Relaxed structures: GeSi11

In GeSi11, one Ge atom in 4 was replaced by As, Sn or Bi. All runs used one cell of 48 atoms, in which the atoms and the lattice relaxed.

GeSi11 (C222), relaxed in r2SCAN:
{"group": "C222", "cell": {"a": 5.46, "b": 16.381, "c": 5.461}, "sites": [["Ge", "2b", 0, 0.5, 0], ["Si", "2d", 0, 0, 0.5], ["Si", "4g", 0, 0.1668, 0], ["Si", "4h", 0, 0.3327, 0.5], ["Si", "4k", 0.25, 0.25, 0.7514], ["Si", "8l", 0.2472, 0.0844, 0.2532]]}

GeSi11 (started in C222), relaxed in PBEsol:
{"group": "C2", "cell": {"a": 5.45, "b": 16.352, "c": 5.451, "beta": 90.01}, "sites": [["Ge", "2a", 0, 0, 0], ["Si", "2a", 0, 0.3332, 0], ["Si", "2a", 0, 0.6668, 0], ["Si", "2b", 0, 0.1674, 0.5], ["Si", "2b", 0, 0.5, 0.5], ["Si", "2b", 0, 0.8326, 0.5], ["Si", "4c", 0.2471, 0.4156, 0.7466], ["Si", "4c", 0.2471, 0.5844, 0.2534], ["Si", "4c", 0.25, 0.25, 0.2484]]}

GeSi11 (C222), relaxed in HSE06:
{"group": "C222", "cell": {"a": 5.457, "b": 16.372, "c": 5.457}, "sites": [["Ge", "2a", 0, 0, 0], ["Si", "2c", 0, 0.5, 0.5], ["Si", "4g", 0, 0.3332, 0], ["Si", "4h", 0, 0.1674, 0.5], ["Si", "4k", 0.25, 0.25, 0.2484], ["Si", "8l", 0.247, 0.4155, 0.7466]]}

As substituting for Ge in GeSi11 (C222), 1 in 4, relaxed in r2SCAN:
48
Lattice="2.7313 -8.1866 5.4498 2.7313 8.1866 5.4498 -10.9226 0 -0.0012" pbc="T T T"
Ge -5.461 -0.002 -0.001
As 0 0.001 0
Si -9.521 -1.4 1.399
Si -4.085 -1.386 1.379
Si -6.837 1.382 1.381
Si -1.402 1.404 1.396
Si -5.464 -2.741 2.725
Si -0.018 -2.738 2.724
Si -8.193 0.016 2.727
Si -2.729 -0.016 2.723
Si -5.455 2.739 2.722
Si 0.015 2.74 2.728
Si -4.102 -4.096 4.091
Si 1.37 -4.08 4.089
Si -6.847 -1.384 4.061
Si -1.382 -1.383 4.079
Si -4.069 1.387 4.06
Si 1.378 1.38 4.08
Si -6.824 4.085 4.092
Si -1.364 4.092 4.088
Si -0.001 -5.45 5.43
Si -2.73 -2.74 5.449
Si 2.731 -2.723 5.45
Ge -5.456 0 5.435
Si -2.73 2.733 5.449
Si 2.731 2.73 5.45
Si -5.461 5.45 5.437
Si -5.459 -5.45 5.469
Ge -0.004 0 5.463
Si 0.001 5.45 5.461
Si -6.83 -4.08 6.809
Si -1.358 -4.096 6.807
Si -4.078 -1.383 6.82
Si 1.387 -1.384 6.837
Si -6.838 1.38 6.818
Si -1.391 1.387 6.838
Si -4.096 4.092 6.81
Si 1.364 4.085 6.807
Si -5.442 -2.738 8.174
Si 0.004 -2.741 8.173
Si -2.731 -0.016 8.175
Si 2.733 0.016 8.172
Si -5.475 2.74 8.171
Si -0.005 2.739 8.177
Si -1.375 -1.386 9.52
Si 4.061 -1.4 9.5
Si -4.058 1.404 9.502
Si 1.377 1.382 9.517

As substituting for Ge in GeSi11 (C222), 1 in 4, relaxed in PBEsol:
48
Lattice="2.7268 -8.1716 5.4393 2.7268 8.1716 5.4393 -10.9039 0 -0.0017" pbc="T T T"
As 0 0.001 0
Si -9.505 -1.397 1.396
Si -4.078 -1.386 1.377
Si -6.825 1.381 1.38
Si -1.399 1.403 1.393
Si -5.455 -2.738 2.719
Si -0.019 -2.733 2.719
Si -8.18 0.018 2.721
Si -2.723 -0.018 2.716
Si -5.445 2.735 2.716
Si 0.016 2.736 2.722
Si -6.836 -1.382 4.05
Si -4.059 1.386 4.049
Si -4.096 -4.09 4.085
Si 1.368 -4.07 4.081
Si -1.38 -1.381 4.071
Si 1.374 1.378 4.073
Si -6.812 4.076 4.084
Si -1.361 4.084 4.08
Si 0 -5.44 5.417
Si -2.725 -2.737 5.438
Si 2.727 -2.717 5.439
Ge -5.445 0 5.421
Si -2.725 2.729 5.438
Si 2.727 2.725 5.439
Si -5.452 5.44 5.426
Ge -2.725 8.17 5.438
Si -5.45 -5.44 5.46
Ge -0.005 0 5.456
Si 0.002 5.44 5.451
Si -6.818 -4.07 6.796
Si -1.354 -4.09 6.792
Si -4.07 -1.381 6.806
Si 1.386 -1.382 6.827
Si -6.825 1.378 6.804
Si -1.391 1.386 6.828
Si -4.089 4.084 6.796
Si 1.362 4.076 6.793
Si -5.431 -2.733 8.158
Si 0.004 -2.738 8.158
Si -2.727 -0.018 8.161
Si 2.729 0.018 8.156
Si -5.467 2.736 8.155
Si -0.006 2.735 8.161
Si -1.372 -1.386 9.5
Si 4.055 -1.397 9.481
Si -4.052 1.403 9.484
Si 1.374 1.381 9.497

As substituting for Ge in GeSi11 (C222), 1 in 4, relaxed in HSE06:
48
Lattice="2.7215 -8.1936 5.4501 2.7215 8.1936 5.4501 -10.8866 0 0.0003" pbc="T T T"
Ge -5.443 -0.001 0
As 0 0.001 0
Si -9.492 -1.402 1.401
Si -4.07 -1.389 1.382
Si -6.816 1.385 1.384
Si -1.395 1.406 1.399
Si -5.447 -2.744 2.726
Si -0.019 -2.741 2.725
Si -8.168 0.017 2.727
Si -2.719 -0.017 2.724
Si -5.437 2.741 2.723
Si 0.015 2.745 2.728
Si -4.09 -4.102 4.093
Si 1.365 -4.084 4.089
Si -6.828 -1.386 4.059
Si -1.38 -1.387 4.078
Si -4.053 1.389 4.058
Si 1.374 1.384 4.078
Si -6.802 4.088 4.092
Si -1.359 4.097 4.09
Si 0 -5.456 5.43
Ge -5.439 0 5.436
Si -5.445 5.456 5.438
Si -5.444 -5.456 5.47
Si -2.722 -2.745 5.45
Si 2.721 -2.725 5.45
Ge -0.005 0 5.464
Si -2.722 2.737 5.45
Si 2.721 2.734 5.45
Si 0.001 5.456 5.462
Si -6.808 -4.084 6.812
Si -1.353 -4.102 6.808
Si -4.064 -1.387 6.822
Si 1.384 -1.386 6.842
Si -6.817 1.384 6.822
Si -1.391 1.389 6.842
Si -4.084 4.097 6.811
Si 1.358 4.088 6.808
Si -5.425 -2.741 8.175
Si 0.003 -2.744 8.174
Si -2.725 -0.017 8.177
Si 2.724 0.017 8.173
Si -5.459 2.745 8.172
Si -0.007 2.741 8.178
Si -1.373 -1.389 9.518
Si 4.048 -1.402 9.499
Si -4.048 1.406 9.502
Si 1.373 1.385 9.516

Sn substituting for Ge in GeSi11 (C222), 1 in 4, relaxed in r2SCAN:
48
Lattice="2.7393 -8.2176 5.4788 2.7393 8.2176 5.4788 -10.9564 0 -0.0004" pbc="T T T"
Ge -5.478 0.001 0
Sn 0 -0.001 0
Si -4.096 -1.378 1.391
Si -6.861 1.386 1.382
Si -9.49 -1.468 1.465
Si -1.465 1.46 1.475
Si -5.475 -2.748 2.739
Si -5.484 2.751 2.741
Si 0.004 -2.777 2.764
Si -8.187 -0.003 2.758
Si -2.77 0.002 2.77
Si 0 2.774 2.762
Si -4.088 -4.091 4.113
Si 1.369 -4.127 4.138
Si -6.848 -1.388 4.109
Si -1.382 -1.381 4.086
Si -4.12 1.381 4.113
Si 1.394 1.387 4.082
Si -6.851 4.108 4.118
Si -1.385 4.109 4.133
Si -5.451 -5.461 5.462
Si -0.027 -5.461 5.496
Si -2.739 -2.719 5.479
Si 2.739 -2.744 5.479
Ge -5.489 0 5.503
Ge 0.011 0 5.454
Si -2.739 2.723 5.479
Si 2.739 2.74 5.479
Si -5.453 5.462 5.468
Si -0.025 5.462 5.49
Si -6.847 -4.127 6.819
Si -1.39 -4.091 6.844
Si 1.37 -1.388 6.848
Si -1.358 1.381 6.844
Si -4.092 4.109 6.825
Si 1.374 4.108 6.839
Si -4.096 -1.381 6.871
Si -6.872 1.387 6.875
Si -5.482 -2.777 8.194
Si -0.003 -2.748 8.218
Si -2.708 0.002 8.187
Si 2.709 -0.003 8.199
Si -5.478 2.774 8.195
Si 0.007 2.751 8.216
Si 4.012 -1.468 9.493
Si -4.012 1.46 9.482
Si -1.382 -1.378 9.566
Si 1.383 1.386 9.576

Sn substituting for Ge in GeSi11 (C222), 1 in 4, relaxed in PBEsol:
48
Lattice="2.7341 -8.2019 5.4683 2.7341 8.2019 5.4683 -10.9352 0 -0.0007" pbc="T T T"
Ge -5.468 0.001 0
Sn 0 0 0
Si -4.088 -1.376 1.39
Si -6.848 1.385 1.379
Si -9.47 -1.467 1.463
Si -1.463 1.458 1.476
Si -5.465 -2.744 2.734
Si -5.474 2.747 2.736
Si 0.003 -2.775 2.759
Si -8.17 -0.002 2.752
Si -2.765 0.001 2.766
Si 0.001 2.772 2.757
Si -4.079 -4.082 4.106
Si 1.366 -4.119 4.132
Si -6.835 -1.386 4.1
Si -1.379 -1.38 4.076
Si -4.113 1.379 4.105
Si 1.393 1.386 4.072
Si -6.838 4.1 4.111
Si -1.383 4.102 4.127
Ge 0.012 0 5.442
Si -5.439 -5.452 5.45
Si -0.028 -5.452 5.486
Si -2.733 -2.713 5.468
Si 2.734 -2.738 5.468
Ge -5.479 0 5.494
Si -2.733 2.716 5.468
Si 2.734 2.734 5.468
Si -5.441 5.452 5.455
Si -0.026 5.452 5.481
Si -6.833 -4.119 6.804
Si -1.387 -4.082 6.83
Si 1.368 -1.386 6.836
Si -1.354 1.379 6.831
Si -4.084 4.102 6.809
Si 1.371 4.1 6.825
Si -4.088 -1.38 6.86
Si -6.86 1.386 6.864
Si -5.47 -2.775 8.177
Si -0.002 -2.744 8.202
Si -2.702 0.001 8.17
Si 2.703 -0.002 8.184
Si 0.007 2.747 8.2
Si -5.468 2.772 8.179
Si 4.003 -1.467 9.472
Si -1.379 -1.376 9.546
Si -4.003 1.458 9.46
Si 1.381 1.385 9.557

Sn substituting for Ge in GeSi11 (C222), 1 in 4, relaxed in HSE06:
48
Lattice="2.7371 -8.2119 5.4747 2.7371 8.2119 5.4747 -10.9495 0 0.0005" pbc="T T T"
Ge -5.475 0.001 0
Sn 0 0 0
Si -4.093 -1.379 1.391
Si -6.858 1.386 1.383
Si -9.486 -1.466 1.463
Si -1.463 1.458 1.473
Si -5.472 -2.747 2.738
Si -5.481 2.75 2.74
Si 0.004 -2.776 2.761
Si -8.183 -0.003 2.756
Si -2.767 0.002 2.768
Si 0 2.773 2.759
Si -4.086 -4.089 4.111
Si 1.368 -4.123 4.135
Si -6.846 -1.388 4.105
Si -1.383 -1.382 4.082
Si -4.116 1.382 4.109
Si 1.394 1.388 4.078
Si -6.847 4.105 4.117
Si -1.385 4.106 4.13
Si -5.448 -5.457 5.459
Si -0.027 -5.457 5.491
Si -2.738 -2.718 5.475
Si 2.737 -2.742 5.475
Ge -5.485 0 5.499
Ge 0.01 0 5.451
Si -2.738 2.722 5.475
Si 2.737 2.738 5.475
Si -5.45 5.458 5.464
Si -0.025 5.458 5.486
Si -6.843 -4.123 6.815
Si -1.389 -4.089 6.839
Si 1.37 -1.388 6.845
Si -1.36 1.382 6.841
Si -4.091 4.106 6.82
Si 1.372 4.105 6.833
Si -4.093 -1.382 6.868
Si -6.869 1.388 6.872
Si -5.479 -2.776 8.189
Si -0.003 -2.747 8.212
Si -2.708 0.002 8.182
Si 2.707 -0.003 8.194
Si -5.475 2.773 8.191
Si 0.006 2.75 8.21
Si 4.01 -1.466 9.487
Si -4.012 1.458 9.477
Si -1.383 -1.379 9.559
Si 1.383 1.386 9.567

Bi substituting for Ge in GeSi11 (C222), 1 in 4, relaxed in r2SCAN:
48
Lattice="2.7417 -8.2329 5.4746 2.7417 8.2329 5.4746 -10.9653 0 -0.0007" pbc="T T T"
Ge -5.483 0 0
Si -4.103 -1.382 1.391
Si -6.863 1.39 1.381
Si -9.438 -1.528 1.52
Si -1.528 1.522 1.535
Si -5.481 -2.752 2.738
Si -5.486 2.753 2.738
Si -0.009 -2.79 2.771
Si -8.183 0.01 2.765
Si -2.783 -0.011 2.779
Si 0.013 2.789 2.771
Si -4.089 -4.094 4.104
Si 1.373 -4.131 4.137
Si -6.853 -1.394 4.105
Si -1.384 -1.384 4.088
Si -4.123 1.388 4.11
Si 1.396 1.389 4.083
Si -6.857 4.108 4.113
Si -1.391 4.117 4.129
Si -5.448 5.462 5.448
Bi 2.742 -8.231 5.475
Si -5.441 -5.462 5.468
Si -0.041 -5.462 5.481
Si -2.741 -2.723 5.474
Si 2.742 -2.743 5.475
Ge -5.492 0 5.497
Ge 0.011 0 5.452
Si -2.741 2.724 5.474
Si 2.742 2.742 5.475
Si -0.034 5.462 5.501
Si -6.855 -4.131 6.811
Si -1.393 -4.094 6.844
Si 1.371 -1.394 6.843
Si -1.359 1.388 6.838
Si -4.091 4.117 6.819
Si 1.375 4.108 6.836
Si -4.098 -1.384 6.861
Si -6.878 1.389 6.866
Si -5.473 -2.79 8.178
Si -0.001 -2.752 8.211
Si -2.699 -0.011 8.169
Si 2.701 0.01 8.183
Si -5.494 2.789 8.177
Si 0.004 2.753 8.211
Si 3.956 -1.528 9.428
Si -3.954 1.522 9.414
Si -1.379 -1.382 9.557
Si 1.381 1.39 9.568

Bi substituting for Ge in GeSi11 (C222), 1 in 4, relaxed in PBEsol:
48
Lattice="2.7368 -8.218 5.4622 2.7368 8.218 5.4622 -10.9443 0 -0.0015" pbc="T T T"
Ge -5.472 0 -0.001
Bi 0 0.001 0
Si -4.096 -1.381 1.389
Si -6.849 1.389 1.377
Si -9.417 -1.529 1.519
Si -1.526 1.522 1.535
Si -5.471 -2.749 2.731
Si -5.474 2.75 2.73
Si -0.012 -2.788 2.765
Si -8.166 0.013 2.758
Si -2.778 -0.014 2.774
Si 0.016 2.788 2.766
Si -4.081 -4.086 4.095
Si 1.372 -4.122 4.13
Si -6.84 -1.392 4.093
Si -1.38 -1.382 4.078
Si -4.115 1.386 4.099
Si 1.394 1.388 4.072
Si -6.844 4.099 4.104
Si -1.389 4.11 4.121
Ge 0.012 0 5.439
Si -5.437 5.452 5.431
Si -5.43 -5.451 5.456
Si -0.04 -5.451 5.467
Si -2.735 -2.718 5.461
Si 2.737 -2.735 5.462
Ge -5.482 0 5.483
Si -2.735 2.717 5.461
Si 2.737 2.736 5.462
Si -0.034 5.452 5.492
Si -6.842 -4.122 6.793
Si -1.39 -4.086 6.828
Si -4.09 -1.382 6.845
Si 1.37 -1.392 6.83
Si -1.356 1.386 6.824
Si -4.082 4.11 6.802
Si 1.373 4.099 6.819
Si -6.865 1.388 6.851
Si -2.693 -0.014 8.149
Si -5.459 -2.788 8.158
Si 0.001 -2.749 8.192
Si 2.696 0.013 8.165
Si 0.004 2.75 8.193
Si -5.487 2.788 8.157
Si 3.946 -1.529 9.404
Si -3.944 1.522 9.388
Si -1.375 -1.381 9.533
Si 1.379 1.389 9.545

Bi substituting for Ge in GeSi11 (C222), 1 in 4, relaxed in HSE06:
48
Lattice="2.7388 -8.2235 5.4712 2.7388 8.2235 5.4712 -10.9556 0 0.0003" pbc="T T T"
Ge -5.478 0.001 0
Bi 0 0 0
Si -4.099 -1.382 1.393
Si -6.858 1.39 1.382
Si -9.432 -1.525 1.519
Si -1.523 1.517 1.532
Si -5.478 -2.75 2.737
Si -5.48 2.751 2.736
Si -0.011 -2.788 2.768
Si -8.176 0.011 2.763
Si -2.78 -0.012 2.777
Si 0.014 2.787 2.769
Si -4.087 -4.091 4.103
Si 1.372 -4.124 4.134
Si -6.85 -1.393 4.1
Si -1.385 -1.384 4.083
Si -4.117 1.387 4.105
Si 1.397 1.39 4.078
Si -6.851 4.103 4.11
Si -1.39 4.112 4.126
Ge 0.01 0 5.448
Si -5.444 5.456 5.445
Si -5.44 -5.456 5.466
Si -0.038 -5.456 5.477
Si -2.739 -2.722 5.471
Si 2.739 -2.739 5.471
Ge -5.488 0 5.495
Si -2.739 2.721 5.471
Si 2.739 2.74 5.471
Si -0.034 5.456 5.498
Si -6.85 -4.124 6.809
Si -1.391 -4.091 6.84
Si 1.372 -1.393 6.842
Si -1.361 1.387 6.837
Si -4.088 4.112 6.816
Si 1.373 4.103 6.832
Si -4.093 -1.384 6.859
Si -6.875 1.39 6.865
Si -5.467 -2.788 8.174
Si -0.001 -2.75 8.206
Si -2.698 -0.012 8.166
Si 2.698 0.011 8.179
Si -5.492 2.787 8.174
Si 0.002 2.751 8.206
Si 3.954 -1.525 9.423
Si -3.955 1.517 9.41
Si -1.379 -1.382 9.55
Si 1.38 1.39 9.56
